Relaxed structures: SiS2

A uniaxial stress strained SiS2 along [001]. Positive strain is tensile. The atoms and the rest of the lattice relaxed, so that the only stress is the imposed one.

SiS2 (Ibam), relaxed in HSE06+D3 (VASP):
{"group": "Ibam", "cell": {"a": 5.567, "b": 10.173, "c": 5.534}, "sites": [["S", "8j", 0.2054, 0.1119, 0.5], ["Si", "4a", 0, 0, 0.25]]}

SiS2 (Ibam), -1% uniaxial strain along [001], relaxed in HSE06+D3 (VASP):
{"group": "Ibam", "cell": {"a": 5.555, "b": 10.202, "c": 5.479}, "sites": [["S", "8j", 0.2065, 0.1122, 0.5], ["Si", "4a", 0, 0, 0.25]]}

SiS2 (Ibam), -1% uniaxial strain along [001], relaxed in rev-vdW-DF2 (Quantum ESPRESSO):
{"group": "Ibam", "cell": {"a": 5.438, "b": 9.554, "c": 5.519}, "sites": [["S", "8j", 0.2174, 0.1201, 0.5], ["Si", "4a", 0, 0, 0.25]]}

SiS2 (Ibam), -1% uniaxial strain along [001], relaxed in r2SCAN+D3(BJ) (VASP):
{"group": "Ibam", "cell": {"a": 5.445, "b": 9.665, "c": 5.457}, "sites": [["S", "8j", 0.2137, 0.118, 0.5], ["Si", "4a", 0, 0, 0.25]]}

SiS2 (Ibam), +1% uniaxial strain along [001], relaxed in HSE06+D3 (VASP) (doubtful: two programs disagree under rev-vdW-DF2):
{"group": "Ibam", "cell": {"a": 5.573, "b": 10.143, "c": 5.59}, "sites": [["S", "8j", 0.2045, 0.1117, 0.5], ["Si", "4a", 0, 0, 0.25]]}

SiS2 (Ibam), +1% uniaxial strain along [001], relaxed in rev-vdW-DF2 (Quantum ESPRESSO) (doubtful: it relaxed to a cell whose proportions differ from the given one's by over 8%):
{"group": "Ibam", "cell": {"a": 5.527, "b": 9.366, "c": 5.631}, "sites": [["S", "8j", 0.2143, 0.1202, 0.5], ["Si", "4a", 0, 0, 0.25]]}

SiS2 (Ibam), +1% uniaxial strain along [001], relaxed in r2SCAN+D3(BJ) (VASP) (doubtful: two programs disagree under rev-vdW-DF2):
{"group": "Ibam", "cell": {"a": 5.536, "b": 9.481, "c": 5.567}, "sites": [["S", "8j", 0.2102, 0.1182, 0.5], ["Si", "4a", 0, 0, 0.25]]}

SiS2 (Ibam), +2% uniaxial strain along [001], relaxed in HSE06+D3 (VASP):
{"group": "Ibam", "cell": {"a": 5.579, "b": 10.115, "c": 5.645}, "sites": [["S", "8j", 0.2036, 0.1115, 0.5], ["Si", "4a", 0, 0, 0.25]]}

SiS2 (Ibam), +2% uniaxial strain along [001], relaxed in rev-vdW-DF2 (Quantum ESPRESSO) (doubtful: it relaxed to a cell whose proportions differ from the given one's by over 8%):
{"group": "Ibam", "cell": {"a": 5.592, "b": 9.23, "c": 5.687}, "sites": [["S", "8j", 0.2125, 0.1206, 0.5], ["Si", "4a", 0, 0, 0.25]]}

SiS2 (Ibam), +2% uniaxial strain along [001], relaxed in r2SCAN+D3(BJ) (VASP):
{"group": "Ibam", "cell": {"a": 5.586, "b": 9.379, "c": 5.622}, "sites": [["S", "8j", 0.2085, 0.1184, 0.5], ["Si", "4a", 0, 0, 0.25]]}

SiS2 (Ibam), +2% uniaxial strain along [001], other dimensions held, relaxed in HSE06+D3 (VASP):
{"group": "Ibam", "cell": {"a": 5.566, "b": 10.173, "c": 5.645}, "sites": [["S", "8j", 0.2038, 0.111, 0.5], ["Si", "4a", 0, 0, 0.25]]}

SiS2 (Ibam), +2% uniaxial strain along [001], other dimensions held, relaxed in rev-vdW-DF2 (Quantum ESPRESSO) (doubtful: it relaxed to a cell whose proportions differ from the given one's by over 8%):
{"group": "Ibam", "cell": {"a": 5.487, "b": 9.452, "c": 5.687}, "sites": [["S", "8j", 0.2143, 0.1191, 0.5], ["Si", "4a", 0, 0, 0.25]]}

SiS2 (Ibam), +2% uniaxial strain along [001], other dimensions held, relaxed in r2SCAN+D3(BJ) (VASP):
{"group": "Ibam", "cell": {"a": 5.485, "b": 9.58, "c": 5.622}, "sites": [["S", "8j", 0.2104, 0.1171, 0.5], ["Si", "4a", 0, 0, 0.25]]}
